Relaxed structures: MgCd3ZnTe5

In MgCd3ZnTe5, every Mg atom was replaced by Be, Ca or Hg. Each began in the structure of MgCd3ZnTe5, and the atoms and the lattice relaxed within its symmetry.

MgCd3ZnTe5 (R3m), relaxed in r2SCAN (our DFT code):
{"group": "R3m", "cell": {"a": 4.558, "c": 56.011}, "sites": [["Cd", "3a", 0, 0, 0.3982], ["Cd", "3a", 0, 0, 0.602], ["Cd", "3a", 0, 0, 0.8001], ["Mg", "3a", 0, 0, 0.2005], ["Te", "3a", 0, 0, 0.047], ["Te", "3a", 0, 0, 0.2504], ["Te", "3a", 0, 0, 0.4487], ["Te", "3a", 0, 0, 0.6526], ["Te", "3a", 0, 0, 0.8507], ["Zn", "3a", 0, 0, 0.9996]]}

MgCd3ZnTe5 (R3m), relaxed in SOGGA (VASP):
{"group": "R3m", "cell": {"a": 4.503, "c": 55.343}, "sites": [["Cd", "3a", 0, 0, 0.3981], ["Cd", "3a", 0, 0, 0.6023], ["Cd", "3a", 0, 0, 0.7998], ["Mg", "3a", 0, 0, 0.2007], ["Te", "3a", 0, 0, 0.0469], ["Te", "3a", 0, 0, 0.2508], ["Te", "3a", 0, 0, 0.4485], ["Te", "3a", 0, 0, 0.6529], ["Te", "3a", 0, 0, 0.8503], ["Zn", "3a", 0, 0, 0.9995]]}

MgCd3ZnTe5 (R3m), relaxed in LDA (SIESTA):
{"group": "R3m", "cell": {"a": 4.488, "c": 55.057}, "sites": [["Cd", "3a", 0, 0, 0.2002], ["Cd", "3a", 0, 0, 0.3978], ["Cd", "3a", 0, 0, 0.6017], ["Mg", "3a", 0, 0, 0.7994], ["Te", "3a", 0, 0, 0.1497], ["Te", "3a", 0, 0, 0.3473], ["Te", "3a", 0, 0, 0.5513], ["Te", "3a", 0, 0, 0.7491], ["Te", "3a", 0, 0, 0.9528], ["Zn", "3a", 0, 0, 0.0006]]}

BeCd3ZnTe5 (R3m), relaxed in PBEsol (our DFT code):
{"group": "R3m", "cell": {"a": 4.396, "c": 54.509}, "sites": [["Be", "3a", 0, 0, 0.799], ["Cd", "3a", 0, 0, 0.1956], ["Cd", "3a", 0, 0, 0.4012], ["Cd", "3a", 0, 0, 0.6002], ["Te", "3a", 0, 0, 0.1443], ["Te", "3a", 0, 0, 0.3501], ["Te", "3a", 0, 0, 0.5493], ["Te", "3a", 0, 0, 0.7547], ["Te", "3a", 0, 0, 0.9537], ["Zn", "3a", 0, 0, 0.0017]]}

BeCd3ZnTe5 (R3m), relaxed in SOGGA (VASP):
{"group": "R3m", "cell": {"a": 4.378, "c": 54.367}, "sites": [["Be", "3a", 0, 0, 0.2009], ["Cd", "3a", 0, 0, 0.3998], ["Cd", "3a", 0, 0, 0.5988], ["Cd", "3a", 0, 0, 0.8045], ["Te", "3a", 0, 0, 0.0462], ["Te", "3a", 0, 0, 0.2452], ["Te", "3a", 0, 0, 0.4507], ["Te", "3a", 0, 0, 0.6499], ["Te", "3a", 0, 0, 0.8557], ["Zn", "3a", 0, 0, 0.9982]]}

CaCd3ZnTe5 (R3m), relaxed in PBEsol (our DFT code):
{"group": "R3m", "cell": {"a": 4.557, "c": 57.336}, "sites": [["Ca", "3a", 0, 0, 0.7983], ["Cd", "3a", 0, 0, 0.204], ["Cd", "3a", 0, 0, 0.3939], ["Cd", "3a", 0, 0, 0.6029], ["Te", "3a", 0, 0, 0.1552], ["Te", "3a", 0, 0, 0.345], ["Te", "3a", 0, 0, 0.554], ["Te", "3a", 0, 0, 0.7448], ["Te", "3a", 0, 0, 0.953], ["Zn", "3a", 0, 0, 0.9989]]}

CaCd3ZnTe5 (R3m), relaxed in SOGGA (VASP):
{"group": "R3m", "cell": {"a": 4.539, "c": 57.244}, "sites": [["Ca", "3a", 0, 0, 0.7982], ["Cd", "3a", 0, 0, 0.2041], ["Cd", "3a", 0, 0, 0.3937], ["Cd", "3a", 0, 0, 0.603], ["Te", "3a", 0, 0, 0.1554], ["Te", "3a", 0, 0, 0.3448], ["Te", "3a", 0, 0, 0.5542], ["Te", "3a", 0, 0, 0.7447], ["Te", "3a", 0, 0, 0.9531], ["Zn", "3a", 0, 0, 0.9989]]}

HgCd3ZnTe5 (R3m), relaxed in r2SCAN (our DFT code):
{"group": "R3m", "cell": {"a": 4.574, "c": 56.203}, "sites": [["Cd", "3a", 0, 0, 0.398], ["Cd", "3a", 0, 0, 0.6024], ["Cd", "3a", 0, 0, 0.7994], ["Hg", "3a", 0, 0, 0.201], ["Te", "3a", 0, 0, 0.047], ["Te", "3a", 0, 0, 0.2514], ["Te", "3a", 0, 0, 0.4483], ["Te", "3a", 0, 0, 0.653], ["Te", "3a", 0, 0, 0.8497], ["Zn", "3a", 0, 0, 0.9998]]}

HgCd3ZnTe5 (R3m), relaxed in PBEsol (our DFT code):
{"group": "R3m", "cell": {"a": 4.532, "c": 55.609}, "sites": [["Cd", "3a", 0, 0, 0.2006], ["Cd", "3a", 0, 0, 0.3976], ["Cd", "3a", 0, 0, 0.602], ["Hg", "3a", 0, 0, 0.799], ["Te", "3a", 0, 0, 0.1503], ["Te", "3a", 0, 0, 0.347], ["Te", "3a", 0, 0, 0.5516], ["Te", "3a", 0, 0, 0.7486], ["Te", "3a", 0, 0, 0.9529], ["Zn", "3a", 0, 0, 0.0003]]}

HgCd3ZnTe5 (R3m), relaxed in SOGGA (VASP):
{"group": "R3m", "cell": {"a": 4.515, "c": 55.42}, "sites": [["Cd", "3a", 0, 0, 0.398], ["Cd", "3a", 0, 0, 0.6025], ["Cd", "3a", 0, 0, 0.7994], ["Hg", "3a", 0, 0, 0.201], ["Te", "3a", 0, 0, 0.047], ["Te", "3a", 0, 0, 0.2514], ["Te", "3a", 0, 0, 0.4483], ["Te", "3a", 0, 0, 0.653], ["Te", "3a", 0, 0, 0.8498], ["Zn", "3a", 0, 0, 0.9996]]}

HgCd3ZnTe5 (R3m), relaxed in LDA (SIESTA):
{"group": "R3m", "cell": {"a": 4.499, "c": 55.143}, "sites": [["Cd", "3a", 0, 0, 0.2008], ["Cd", "3a", 0, 0, 0.3975], ["Cd", "3a", 0, 0, 0.6018], ["Hg", "3a", 0, 0, 0.7992], ["Te", "3a", 0, 0, 0.1503], ["Te", "3a", 0, 0, 0.347], ["Te", "3a", 0, 0, 0.5515], ["Te", "3a", 0, 0, 0.7486], ["Te", "3a", 0, 0, 0.9528], ["Zn", "3a", 0, 0, 0.0005]]}
